Relaxed structures: Cd2ZnSe3

In Cd2ZnSe3, one Se atom in 15 (next to 2 Cd and 2 Zn) was replaced by As or Br. All runs used one cell of 30 atoms, in which the atoms and the lattice relaxed.

Cd2ZnSe3 (Imm2), relaxed in r2SCAN+D4:
{"group": "Imm2", "cell": {"a": 4.185, "b": 12.623, "c": 5.983}, "sites": [["Cd", "4d", 0, 0.1633, 0.0005], ["Se", "2a", 0, 0, 0.2769], ["Se", "4d", 0, 0.3414, 0.2332], ["Zn", "2b", 0, 0.5, 0.9992]]}

As substituting for Se (next to 2 Cd and 2 Zn) in Cd2ZnSe3 (Imm2), 1 in 15, relaxed in r2SCAN:
30
Lattice="6.314 6.2922 -3.0258 -6.314 6.2922 3.0258 8.4009 0 6.0141" pbc="T T T"
Cd 4.226 4.253 -0.009
Cd 4.226 8.331 -0.009
Se 0.007 1.999 1.406
Se 4.204 2.004 1.393
Se 0.007 10.585 1.406
Se 4.204 10.58 1.393
Se -0.01 6.292 1.663
Se 4.191 6.292 1.681
As 8.399 6.292 1.693
Se 12.626 6.292 1.652
Zn 10.475 6.292 2.939
Cd 2.115 1.981 3.032
Cd 6.303 2.058 3.005
Zn -2.102 6.292 3.013
Zn 2.089 6.292 2.995
Zn 6.355 6.292 2.967
Cd 6.303 10.526 3.005
Cd 2.115 10.604 3.032
Se 2.085 4.286 4.414
Se 6.274 4.295 4.427
Se 10.515 4.309 4.416
Se 2.085 8.298 4.414
Se 6.274 8.29 4.427
Se 10.515 8.275 4.416
Cd 4.178 4.226 6.032
Cd 8.397 4.238 5.994
Cd 8.397 8.346 5.994
Cd 4.178 8.358 6.032
Se 4.191 6.292 7.695
Zn 2.094 6.292 9.035

As substituting for Se (next to 2 Cd and 2 Zn) in Cd2ZnSe3 (Imm2), 1 in 15, relaxed in PBEsol:
30
Lattice="6.2618 6.2511 -3.0026 -6.2618 6.2511 3.0026 8.3288 0 5.9627" pbc="T T T"
Cd 4.193 4.223 -0.01
Cd 4.193 8.28 -0.01
Se 0.008 1.99 1.395
Se 4.165 1.994 1.383
Se 0.008 10.513 1.395
Se 4.165 10.508 1.383
Se -0.01 6.251 1.644
Se 12.518 6.251 1.629
Se 4.158 6.251 1.66
As 8.328 6.251 1.671
Zn 6.297 6.251 2.944
Zn 10.394 6.251 2.911
Cd 2.097 1.969 3.014
Cd 6.25 2.047 2.977
Zn -2.085 6.251 2.988
Zn 2.071 6.251 2.97
Cd 2.097 10.533 3.014
Cd 6.25 10.455 2.977
Se 2.067 4.256 4.376
Se 6.217 4.264 4.39
Se 10.426 4.281 4.379
Se 2.067 8.246 4.376
Se 6.217 8.238 4.39
Se 10.426 8.221 4.379
Cd 8.324 4.209 5.943
Cd 8.324 8.293 5.943
Cd 4.138 4.195 5.984
Cd 4.138 8.307 5.984
Se 4.154 6.251 7.624
Zn 2.075 6.251 8.959

As substituting for Se (next to 2 Cd and 2 Zn) in Cd2ZnSe3 (Imm2), 1 in 15, relaxed in r2SCAN+D4:
30
Lattice="6.2841 6.2709 -3.0163 -6.2841 6.2709 3.0163 8.3594 0 5.9917" pbc="T T T"
Cd 4.209 4.239 -0.008
Cd 4.209 8.303 -0.008
Se 0.008 1.993 1.399
Se 4.182 1.997 1.386
Se 0.008 10.549 1.399
Se 4.182 10.545 1.386
Se 12.565 6.271 1.643
Se -0.01 6.271 1.657
Se 4.171 6.271 1.675
As 8.359 6.271 1.685
Zn 10.428 6.271 2.925
Cd 2.105 1.974 3.025
Cd 6.272 2.052 2.994
Zn -2.093 6.271 3.002
Zn 2.078 6.271 2.983
Zn 6.323 6.271 2.956
Cd 6.272 10.489 2.994
Cd 2.105 10.568 3.025
Se 2.073 4.272 4.395
Se 6.241 4.281 4.41
Se 10.465 4.296 4.398
Se 10.465 8.245 4.398
Se 2.073 8.269 4.395
Se 6.241 8.261 4.41
Cd 4.154 4.21 6.012
Cd 8.355 4.224 5.972
Cd 4.154 8.331 6.012
Cd 8.355 8.318 5.972
Se 4.169 6.271 7.666
Zn 2.083 6.271 9.002

Br substituting for Se (next to 2 Cd and 2 Zn) in Cd2ZnSe3 (Imm2), 1 in 15, relaxed in r2SCAN:
30
Lattice="6.3834 6.3859 -3.0119 -6.3834 6.3859 3.0119 8.5162 0 6.0344" pbc="T T T"
Cd -0.006 4.32 0.016
Cd 4.255 4.267 0.004
Cd -0.006 8.452 0.016
Cd 4.255 8.505 0.004
Se -0.024 2.02 1.391
Se 4.271 2.006 1.413
Se -0.024 10.752 1.391
Se 4.271 10.766 1.413
Se 4.186 6.386 1.639
Se -0.007 6.386 1.686
Br 8.501 6.386 1.655
Se 12.837 6.386 1.654
Cd 2.114 2.248 2.894
Cd 2.114 10.524 2.894
Cd 6.381 2.097 3.015
Zn -6.329 6.386 2.99
Zn -2.135 6.386 2.993
Zn 2.096 6.386 3.027
Cd 6.381 10.675 3.015
Zn 6.109 6.386 3.138
Zn 10.934 6.386 3.176
Se 10.635 4.348 4.437
Se 6.398 4.358 4.423
Se 6.398 8.414 4.423
Se 10.635 8.424 4.437
Se 2.137 4.371 4.451
Se 2.137 8.401 4.451
Cd 4.278 4.299 6.03
Cd 4.278 8.473 6.03
Se 4.284 6.386 7.69

Br substituting for Se (next to 2 Cd and 2 Zn) in Cd2ZnSe3 (Imm2), 1 in 15, relaxed in PBEsol:
30
Lattice="6.3342 6.3358 -2.9878 -6.3342 6.3358 2.9878 8.4485 0 5.9816" pbc="T T T"
Cd 4.216 4.235 0.002
Cd -0.002 4.281 0.021
Cd -0.002 8.391 0.021
Cd 4.216 8.436 0.002
Se -0.026 2.004 1.385
Se 4.239 1.994 1.401
Se -0.026 10.668 1.385
Se 4.239 10.678 1.401
Se 4.157 6.336 1.62
Se 12.729 6.336 1.635
Se -0.006 6.336 1.669
Br 8.445 6.336 1.651
Cd 2.1 2.228 2.872
Cd 2.1 10.443 2.872
Cd 6.332 2.079 2.989
Zn -2.12 6.336 2.965
Zn 2.084 6.336 2.999
Cd 6.332 10.593 2.989
Zn 6.084 6.336 3.1
Zn 10.805 6.336 3.124
Se 2.12 4.334 4.417
Se 6.352 4.317 4.39
Se 10.548 4.307 4.4
Se 2.12 8.337 4.417
Se 6.352 8.355 4.39
Se 10.548 8.364 4.4
Cd 4.248 4.265 5.976
Cd 4.248 8.406 5.976
Se 4.246 6.336 7.618
Zn 2.162 6.336 8.944

Br substituting for Se (next to 2 Cd and 2 Zn) in Cd2ZnSe3 (Imm2), 1 in 15, relaxed in r2SCAN+D4:
30
Lattice="6.3546 6.3625 -3.0009 -6.3546 6.3625 3.0009 8.4771 0 6.0107" pbc="T T T"
Cd -0.004 4.301 0.02
Cd 4.232 4.251 0.003
Cd -0.004 8.424 0.02
Cd 4.232 8.474 0.003
Se -0.025 2.009 1.387
Se 4.251 1.997 1.407
Se -0.025 10.716 1.387
Se 4.251 10.727 1.407
Se 4.168 6.362 1.631
Se 12.775 6.362 1.647
Se -0.007 6.362 1.68
Br 8.467 6.362 1.657
Cd 2.105 2.236 2.888
Cd 2.105 10.489 2.888
Cd 6.353 2.088 3.003
Zn -6.303 6.362 2.976
Zn -2.125 6.362 2.98
Zn 2.088 6.362 3.014
Cd 6.353 10.637 3.003
Zn 6.088 6.362 3.121
Zn 10.866 6.362 3.152
Se 6.372 4.341 4.404
Se 10.584 4.332 4.418
Se 2.129 4.355 4.434
Se 2.129 8.37 4.434
Se 6.372 8.384 4.404
Se 10.584 8.393 4.418
Cd 4.262 4.283 6.007
Cd 4.262 8.442 6.007
Se 4.263 6.362 7.659
